Crystal record: Pd2RhAl (P4/mmm)

This crystal was built from Pt2CuAl (P4/mmm) by replacing Cu by Rh, then replacing Pt by Pd.

We optimised the atoms and lattice with plane-wave r2SCAN in our DFT code, keeping the symmetry. For comparison we relaxed it with the hybrid HSE06 (our DFT code), PBEsol (our DFT code) and the machine-learned potential PET-OMat-S.

Computing times, on virtual CPUs of a shared AMD EPYC server
Method | k-points | One run
r2SCAN (our DFT code) | 10×10×10 | 27 s on 1 CPU
r2SCAN (GPAW) | 10×10×10 | not given
PBEsol (our DFT code) | 10×10×10 | 20 s on 1 CPU
r2SCAN+SOC (VASP) | 10×10×10 | not given
r2SCAN+rVV10 (our DFT code) | 10×10×10 | 35 s on 1 CPU
r2SCAN-L (VASP) | 10×10×10 | not given
HSE06 (our DFT code) | 8×8×8 | 46 s on 2 CPUs
HISS (our DFT code) | 8×8×8 | 49 s on 2 CPUs
RPA@PBEsol (VASP) | n/a | not given
PET-OMat-S | n/a | under 1 s on 1 CPU
PBEsol+DMFT (w2dynamics) | 16×16×16 | not given
One run is the wall time to compute the 4-atom cell from scratch, at fixed geometry with those k-points, plus any analysis of its bands, orbitals and charges, which differs between methods. The RPA's time for a cell covers about twenty starts of its program, on the primitive cell and several k-meshes, which count as one run. DMFT's k-points and times are for primitive cells, which can have fewer atoms, and one run covers its bands and all the iterations of its loop.

The Fermi velocity is from interpolated bands, which at times puts it 10 to 20% too low. HSE06 tends to make a metal's bands too wide and its moments too large, so a GGA is often nearer to measurement. The density of states is a broadened average over interpolated bands, and can be 20% or more from the value at the Fermi level itself.

Tetragonal, P4/mmm (No. 123), with a = 3.794 Å, c = 3.950 Å
Al 1c (1/2, 1/2, 0)
Rh 1a (0, 0, 0)
Pd 2e (0, 1/2, 1/2)

Formation energy (eV/atom): r2SCAN gives −0.508, HSE06 gives −0.623, PBEsol gives −0.515, PET-OMat-S gives −0.509
Volume per atom (Å³): r2SCAN gives 14.22, HSE06 gives 14.13, PBEsol gives 14.00, PET-OMat-S gives 14.54
Bulk modulus (GPa): HSE06 gives 198, PBEsol gives 208, PET-OMat-S gives 178
Density of states at E_F (states/eV per atom): r2SCAN gives 0.90, HSE06 gives 0.69, PBEsol gives 0.92
Shear modulus (GPa): HSE06 gives 64, PBEsol gives 74, PET-OMat-S gives 62
Debye temperature from elasticity (K): HSE06 gives 349, PBEsol gives 374, PET-OMat-S gives 345
Highest phonon at Γ (cm⁻¹): r2SCAN gives 250, HSE06 gives 251, PBEsol gives 257, PET-OMat-S gives 244
Mean Fermi velocity (10⁵ m/s): r2SCAN gives 3.9, HSE06 gives 4.9, PBEsol gives 3.8

It has no band gap in r2SCAN, and the states at the Fermi level are mainly Pd d and Rh d. It has none in HSE06 or HISS either. Dynamical mean-field theory (PBEsol+DMFT in w2dynamics; U = 5.1 eV and J = 0.7 eV on Pd d; U = 4.5 eV and J = 0.67 eV on Rh d) describes the paramagnet at 600 K. Such results depend on U and J. The paramagnet is a Fermi liquid. It has a mass enhancement of 1.2 and no large unscreened d moment.

At 0 K, r2SCAN finds no imaginary vibration at the zone centre. The RPA's numerical error is about 5 meV per atom in a crystal with a clear gap and 15 in one without (40 in a magnetic metal), or at times three times that, so it doesn't resolve smaller differences. In RPA@PBEsol (VASP), at the r2SCAN geometry and so with some strain energy, this crystal's formation energy from the elements is −0.517 eV/atom.